Computed properties of Mn9Co2Pt (P-3m1)

This crystal was built from Mn3Ir (Pm-3m) by replacing Ir by Co, then replacing 33.3% of the Co by Pt in an ordered pattern.

Method
PBEsol: plane-wave DFT (our DFT code), gave the structure
HSE06: hybrid DFT (our DFT code), at the PBEsol geometry
PET-OMat-S: machine-learned potential, relaxed for itself

Computing times, on virtual CPUs of a shared AMD EPYC server
Method | k-points | One run
PBEsol (our DFT code) | 8×8×6 | 53 s on 1 CPU
r2SCAN (Quantum ESPRESSO) | 8×8×6 | not given
TM (VASP) | 8×8×6 | not given
HISS (our DFT code) | 8×8×6 | 67 s on 12 CPUs
HSE06 (our DFT code) | 8×8×6 | 49 s on 12 CPUs
RPA@PBEsol (VASP) | n/a | not given
PET-OMat-S | n/a | under 1 s on 1 CPU
PBEsol+DMFT (w2dynamics) | 10×10×6 | not given
One run is the wall time to compute the 12-atom cell from scratch, at fixed geometry with those k-points, plus any analysis of its bands, orbitals and charges, which differs between methods. The RPA's time for a cell covers about twenty starts of its program, on the primitive cell and several k-meshes, which count as one run. DMFT's k-points and times are for primitive cells, which can have fewer atoms, and one run covers its bands and all the iterations of its loop.

The properties listed below are for a state with no moment on Co or Mn. The formation energy's elemental references include antiferromagnetic fcc Mn. HSE06 tends to make a metal's bands too wide and its moments too large, so a GGA is often nearer to measurement. The density of states is a broadened average over interpolated bands, and can be 20% or more from the value at the Fermi level itself.

Structure
data_Mn9Co2Pt
_symmetry_space_group_name_H-M 'P-3m1'
_symmetry_Int_Tables_number 164
_cell_length_a 4.957
_cell_length_b 4.957
_cell_length_c 6.026
_cell_angle_alpha 90
_cell_angle_beta 90
_cell_angle_gamma 120
loop_
_atom_site_label
_atom_site_fract_x
_atom_site_fract_y
_atom_site_fract_z
Mn1 0 0.5 0
Mn2 0.1761 0.3521 0.34
Pt1 0 0 0
Co1 0.6667 0.3333 0.3288

Properties
Property | Method and value
Formation energy (eV/atom) | PBEsol gives −0.029, PET-OMat-S gives −0.112
Volume per atom (Å³) | PBEsol gives 10.68, PET-OMat-S gives 11.86
Bulk modulus (GPa) | PBEsol gives 300, PET-OMat-S gives 127
Density of states within 0.4 eV of E_F (states/eV per atom) | PBEsol gives 1.36, HSE06 gives 0.79
Shear modulus (GPa) | PBEsol gives 155, PET-OMat-S gives 87

It has no band gap in PBEsol, and the states at the Fermi level are mainly Mn d. It has none in HISS or HSE06 either. Dynamical mean-field theory (PBEsol+DMFT in w2dynamics; U = 7.3 eV and J = 0.88 eV on Co d; U = 6 eV and J = 0.76 eV on Mn d) describes the paramagnet at 600 K. Such results depend on U and J. The paramagnet is a Fermi liquid. It has a mass enhancement of 1.9 and unscreened d moments of up to 0.8 μB.

Stability
At 0 K, PBEsol finds it unstable, with imaginary vibration at the zone centre (down to 47i cm⁻¹). The RPA's numerical error is about 5 meV per atom in a crystal with a clear gap and 15 in one without (40 in a magnetic metal), or at times three times that, so it doesn't resolve smaller differences. Its formation energies count from magnetic elements whose own energies can be 0.1 to 0.2 eV per atom off. In RPA@PBEsol (VASP), at the PBEsol geometry and so with some strain energy, this crystal's formation energy from the elements is 0.031 eV/atom.